Relaxed structures: GeSi3O8

The Si and Ge atoms of GeSi3O8 were arranged in different patterns on the sites that they share. All patterns used one cell of 24 atoms with 8 of these sites, and the atoms and the lattice relaxed.

GeSi3O8 (P321), unstable to distortion according to a learned potential, relaxed in PBEsol (Quantum ESPRESSO):
{"group": "P321", "cell": {"a": 5.082, "c": 17.52}, "sites": [["Ge", "2d", "1/3", "2/3", 0.4663], ["O", "2d", "1/3", "2/3", 0.368], ["O", "2d", "1/3", "2/3", 0.8774], ["O", "3e", 0, 0.5831, 0], ["O", "3f", 0, 0.6475, 0.5], ["O", "6g", 0, 0.4169, 0.2452], ["Si", "2d", "1/3", "2/3", 0.2761], ["Si", "2d", "1/3", "2/3", 0.7855], ["Si", "2d", "1/3", "2/3", 0.9693]]}
